Crystal record: Ge3Sn3N8 (R3)

This crystal was derived from Ge3Si3N8 (R3; itself made from Si3N4 by substitution) by replacing Si by Sn.

How was it computed?
The geometry is from PBEsol (GPAW, 850 eV cutoff) under symmetry constraints. Single-point runs followed with the hybrid HSE06@PBE (GPAW). Values from the machine-learned potential PET-OMat-S follow a separate relaxation.

Computing times, on virtual CPUs of a shared server
Method | k-points | One run
PBEsol (GPAW) | 5×5×5 | 3.9 min on 4 CPUs
r2SCAN+rVV10 (VASP) | 5×5×5 | not given
HSE06@PBE (GPAW) | 3×3×3 | 3.5 min on 4 CPUs
PET-OMat-S | n/a | under 1 s on 1 CPU
One run is the wall time to compute the 14-atom cell from scratch, at fixed geometry with those k-points, plus any analysis of its bands, orbitals and charges, which differs between methods.

Where are the atoms?
The crystal is trigonal (R3). Its primitive cell in POSCAR format:
Ge3Sn3N8
1.0
5.0295 2.9038 2.0814
-5.0295 2.9038 2.0814
0 -5.8076 2.0814
N Sn Ge
8 3 3
Direct
0.5137 0.9768 0.0276
0.9808 0.4786 0.4544
0.4544 0.9808 0.4786
0.038 0.038 0.038
0.9768 0.0276 0.5137
0.5199 0.5199 0.5199
0.4786 0.4544 0.9808
0.0276 0.5137 0.9768
0.7429 0.6343 0.3666
0.6343 0.3666 0.7429
0.3666 0.7429 0.6343
0.881 0.1298 0.2556
0.1298 0.2556 0.881
0.2556 0.881 0.1298

What is known of its stability?
At 0 K, PET-OMat-S finds no imaginary vibration at the zone centre. In PBEsol it is unstable against its elements.

What does the calculation predict?
Property | Method and value
Band gap (eV) | PBEsol gives 0.70, HSE06@PBE gives 1.82
Formation energy (eV/atom) | PBEsol gives 0.112, PET-OMat-S gives 0.176
Volume per atom (Å³) | PBEsol gives 13.03, PET-OMat-S gives 13.58
Bulk modulus (GPa) | PET-OMat-S gives 123
Harmonic-mean electron mass (m_e) | PBEsol gives 0.132

In PBEsol the gap is nearly direct; the valence edge is mainly N p; the conduction edge is mainly N s and Ge s.